Computed properties of CsTlSnF6 (P312)

This crystal was derived from CsTlZrF6 (P312) by replacing Zr by Sn.

Structure relaxed by r2SCAN in our DFT code. Also run on that structure: the hybrid HSE06 (VASP). Relaxed separately: PBEsol (our DFT code) and the machine-learned potential PET-MAD-S 1.6.

Computing times, on virtual CPUs of a shared AMD EPYC server
Method | k-points | One run
r2SCAN (our DFT code) | 4×4×4 | 43 s on 1 CPU
PBEsol (our DFT code) | 4×4×4 | 22 s on 1 CPU
rSCAN (GPAW) | 4×4×4 | not given
B3PW91 (VASP) | 2×2×2 | not given
HSE06 (VASP) | 2×2×2 | not given
HSE06+BSE (VASP) | 4×4×4 | not given
PET-MAD-S 1.6 | n/a | under 1 s on 1 CPU
One run is the wall time to compute the 9-atom cell from scratch, at fixed geometry with those k-points, plus any analysis of its bands, orbitals and charges, which differs between methods. The time of a method with +BSE in its name includes its semilocal bands and screening, but not the run whose gap it borrows.

A machine-learned potential finds that this structure, once disturbed, distorts and gains at least 8 meV per atom. Spin-orbit coupling is left out of the properties listed below, though the crystal holds Tl.

The crystal is trigonal, P312 (No. 149), with a = 6.580 Å, c = 5.613 Å. Its sites are F 6l (0.6647, 0.0839, 0.301); Sn 1f (2/3, 1/3, 1/2); Cs 1a (0, 0, 0); Tl 1d (1/3, 2/3, 1/2). Cs has 6 F at 3.04 Å; Tl has 6 F at 2.75 Å; Sn has 6 F at 1.98 Å.

Band gap (eV): r2SCAN gives 5.29, HSE06 gives 6.05, PBEsol gives 4.61
Formation energy (eV/atom): r2SCAN gives −2.696, PBEsol gives −2.486, PET-MAD-S 1.6 gives −2.706
Volume per atom (Å³): r2SCAN gives 23.39, PBEsol gives 23.45, PET-MAD-S 1.6 gives 23.39
Bulk modulus (GPa): PBEsol gives 16, PET-MAD-S 1.6 gives 17
Harmonic-mean electron mass (m_e): r2SCAN gives 1.059
Long-wavelength refractive index: r2SCAN gives 1.45, PBEsol gives 1.48
Shear modulus (GPa): PBEsol gives 5, PET-MAD-S 1.6 gives 6

In r2SCAN the gap is indirect; the valence edge is mainly Tl s and F p. VdW-DF3-opt2 in the program Quantum ESPRESSO disagrees on the harmonic-mean electron mass, giving 2.026 m_e. Excitons were added by the Bethe-Salpeter equation (HSE06+BSE, in VASP), on PBEsol bands moved rigidly to the gap of HSE06. In tests, such excitons' binding energies lay up to 35% above those of published calculations. The ions are held still. In a polar crystal their screening weakens the real binding, at times severalfold if it is well under 1 eV. The equation's k-mesh and limited bands can put its refractive index 5% off, or 10% near the absorption edge. HSE06's gap is often 1 to 3 eV too narrow in a wide-gap crystal, and about 1 eV in a thin film, which puts the excitons too low by as much, and an index up to 15% too high. In HSE06+BSE, the lowest direct exciton's binding energy is 2.05 eV, the lowest bright exciton's energy is 4.06 eV and the mean refractive index at 589 nm is 1.66. The binding energy counts from the smallest direct gap, and that exciton is bright.

At 0 K, r2SCAN finds it unstable, with imaginary vibration at the zone centre (down to 40i cm⁻¹).